Trigonal Ga6AlP5As2 from first principles

Ga6AlP5As2 was modelled from In6AlP5As2 (R3m; itself made from InP by substitution) by replacing In by Ga.

Method
Structure relaxed by r2SCAN in our DFT code. Also run on that structure: the hybrid HSE06 (our DFT code).

Computing times, on virtual CPUs of a shared AMD EPYC server
Method | k-points | One run
r2SCAN (our DFT code) | 8×8×8 | 3 min on 2 CPUs
r2SCAN+D3(BJ)-ATM (our DFT code) | 8×8×8 | 2.9 min on 1 CPU
HSE12 (our DFT code) | 4×4×4 | 81 s on 4 CPUs
HSE06 (our DFT code) | 8×8×8 | 2.6 min on 16 CPUs
One run is the wall time to compute the 14-atom cell from scratch, at fixed geometry with those k-points, plus any analysis of its bands, orbitals and charges, which differs between methods.

The formation energy's elemental references include orthorhombic P. For the thermal conductivity, force constants were fitted to randomly displaced supercells, with k-meshes of their own, for the phonons' Boltzmann equation with three-phonon, four-phonon and isotope scattering. The crystal is perfect, ordered and at its 0 K volume, and conduction and scattering by electrons are left out. With r2SCAN or PBEsol, half of about 90 measured crystals came within a fifth and nine in ten within a factor of 2, not counting the softest and most anharmonic, for which no value is given. A random alloy can conduct several times less than an ordered one, and tens of times less if its masses differ widely. A learned potential lacks long-range dipole forces, and is typically 10 to 25% from DFT.

Structure
The crystal is trigonal (R3m). Its primitive cell in POSCAR format:
Ga6AlP5As2
1.0
-3.8995 0 0
1.9498 -3.3771 0
1.9498 1.1257 22.2951
Al P As Ga
1 5 2 6
Direct
0.4264 0.7132 0.1395
0.9284 0.9642 0.8926
0.5014 0.2507 0.752
0.6422 0.8211 0.4633
0.2151 0.1076 0.3227
0.3555 0.6778 0.0333
0.0719 0.536 0.6079
0.7856 0.3928 0.1784
0.999 0.9995 0.9985
0.5721 0.286 0.8581
0.1451 0.5726 0.7177
0.7127 0.8563 0.569
0.2858 0.1429 0.4287
0.8589 0.4294 0.2883

Properties
Band gap (eV): r2SCAN gives 1.65, HSE06 gives 2.02
Formation energy (eV/atom): r2SCAN gives −0.525
Volume per atom (Å³): r2SCAN gives 20.97
Mean lattice thermal conductivity at 300 K (W/(m K)): r2SCAN gives 40.4

In r2SCAN the valence edge is mainly As p and P p. Local-orbital LDA in the program CP2K disagrees on the band gap, giving 1.07 eV. PBEsol in our DFT code disagrees on the formation energy, giving −0.393 eV/atom.

Stability
At 0 K, r2SCAN finds no imaginary vibration at the zone centre.